Relaxed structures: YCuO2

In YCuO2, one Cu atom in 13 was replaced by Li or W. All runs used one cell of 52 atoms, in which the atoms and the lattice relaxed.

Li substituting for Cu in YCuO2 (R-3m), 1 in 13, relaxed in r2SCAN:
{"group": "R-3", "cell": {"a": 12.718, "c": 17.034}, "sites": [["Cu", "18f", 0.023, 0.434, 0.1668], ["Cu", "18f", 0.0521, 0.8714, 0.8336], ["Li", "3b", 0, 0, 0.5], ["O", "6c", 0, 0, 0.3936], ["O", "18f", 0.0257, 0.4363, 0.0608], ["O", "18f", 0.0261, 0.4363, 0.2728], ["O", "18f", 0.0517, 0.8709, 0.7275], ["O", "18f", 0.0519, 0.8722, 0.9398], ["Y", "3a", 0, 0, 0], ["Y", "18f", 0.0256, 0.4353, 0.6671], ["Y", "18f", 0.051, 0.8732, 0.3331]]}

Li substituting for Cu in YCuO2 (R-3m), 1 in 13, relaxed in PBEsol:
{"group": "R-3", "cell": {"a": 12.65, "c": 16.927}, "sites": [["Cu", "18f", 0.0226, 0.5888, 0.6668], ["Cu", "18f", 0.052, 0.1804, 0.3337], ["Li", "3a", 0, 0, 0], ["O", "6c", 0, 0, 0.107], ["O", "18f", 0.026, 0.5894, 0.5606], ["O", "18f", 0.0263, 0.59, 0.7731], ["O", "18f", 0.0517, 0.181, 0.2274], ["O", "18f", 0.052, 0.1797, 0.4401], ["Y", "3b", 0, 0, 0.5], ["Y", "18f", 0.0256, 0.5904, 0.1672], ["Y", "18f", 0.051, 0.1777, 0.8327]]}

Li substituting for Cu in YCuO2 (R-3m), 1 in 13, relaxed in r2SCAN+D3(BJ):
{"group": "R-3", "cell": {"a": 12.668, "c": 17.006}, "sites": [["Cu", "18f", 0.0227, 0.5889, 0.6667], ["Cu", "18f", 0.0522, 0.1808, 0.3336], ["Li", "3a", 0, 0, 0], ["O", "6c", 0, 0, 0.106], ["O", "18f", 0.0256, 0.5893, 0.5608], ["O", "18f", 0.026, 0.5898, 0.7727], ["O", "18f", 0.0517, 0.1807, 0.2275], ["O", "18f", 0.052, 0.1797, 0.4397], ["Y", "3b", 0, 0, 0.5], ["Y", "18f", 0.0257, 0.5903, 0.1672], ["Y", "18f", 0.051, 0.1778, 0.8332]]}

W substituting for Cu in YCuO2 (R-3m), 1 in 13, spin-polarized, relaxed in r2SCAN:
{"group": "R-3", "cell": {"a": 12.707, "c": 16.988}, "sites": [["Cu", "18f", 0.0506, 0.8731, 0.8353], ["Cu", "18f", 0.0612, 0.2472, 0.5017], ["O", "6c", 0, 0, 0.3899], ["O", "18f", 0.0298, 0.4374, 0.274], ["O", "18f", 0.0322, 0.441, 0.062], ["O", "18f", 0.0511, 0.8712, 0.7296], ["O", "18f", 0.0515, 0.8711, 0.9408], ["W", "3b", 0, 0, 0.5], ["Y", "3a", 0, 0, 0], ["Y", "18f", 0.0242, 0.435, 0.6672], ["Y", "18f", 0.0523, 0.867, 0.3253]]}

W substituting for Cu in YCuO2 (R-3m), 1 in 13, spin-polarized, relaxed in PBEsol:
{"group": "R-3", "cell": {"a": 12.648, "c": 16.821}, "sites": [["Cu", "18f", 0.05, 0.1745, 0.335], ["Cu", "18f", 0.0598, 0.8187, 0.0019], ["O", "6c", 0, 0, 0.1108], ["O", "18f", 0.0291, 0.5927, 0.7736], ["O", "18f", 0.0317, 0.5908, 0.5627], ["O", "18f", 0.0511, 0.18, 0.2288], ["O", "18f", 0.052, 0.1806, 0.441], ["W", "3a", 0, 0, 0], ["Y", "3b", 0, 0, 0.5], ["Y", "18f", 0.0241, 0.5891, 0.168], ["Y", "18f", 0.0524, 0.1858, 0.8257]]}

W substituting for Cu in YCuO2 (R-3m), 1 in 13, spin-polarized, relaxed in r2SCAN+D3(BJ):
{"group": "R-3", "cell": {"a": 12.659, "c": 16.947}, "sites": [["Cu", "18f", 0.0506, 0.1772, 0.3352], ["Cu", "18f", 0.061, 0.8149, 0.0018], ["O", "6c", 0, 0, 0.1103], ["O", "18f", 0.0295, 0.5925, 0.7738], ["O", "18f", 0.032, 0.5911, 0.5623], ["O", "18f", 0.0511, 0.1801, 0.2295], ["O", "18f", 0.0517, 0.1804, 0.4407], ["W", "3a", 0, 0, 0], ["Y", "3b", 0, 0, 0.5], ["Y", "18f", 0.0242, 0.5893, 0.1674], ["Y", "18f", 0.0523, 0.1854, 0.8253]]}
